Relaxed structures: Cd2ZnTe3

In Cd2ZnTe3, every Cd atom was replaced by Mg, Hg or Pb. Each began in the structure of Cd2ZnTe3, and the atoms and the lattice relaxed within its symmetry.

Mg2ZnTe3 (I-4m2), relaxed in PBEsol (VASP):
{"group": "I-4m2", "cell": {"a": 4.444, "c": 19.147}, "sites": [["Mg", "4e", 0, 0, 0.3368], ["Te", "2d", 0, 0.5, 0.75], ["Te", "4f", 0, 0.5, 0.0762], ["Zn", "2a", 0, 0, 0]]}

Pb2ZnTe3 (I-4m2), held on the lattice of Cd2ZnTe3, relaxed in PBEsol (VASP):
{"group": "I-4m2", "cell": {"a": 4.481, "c": 19.148}, "sites": [["Pb", "4e", 0, 0, 0.345], ["Te", "2d", 0, 0.5, 0.75], ["Te", "4f", 0, 0.5, 0.0586], ["Zn", "2a", 0, 0, 0]]}
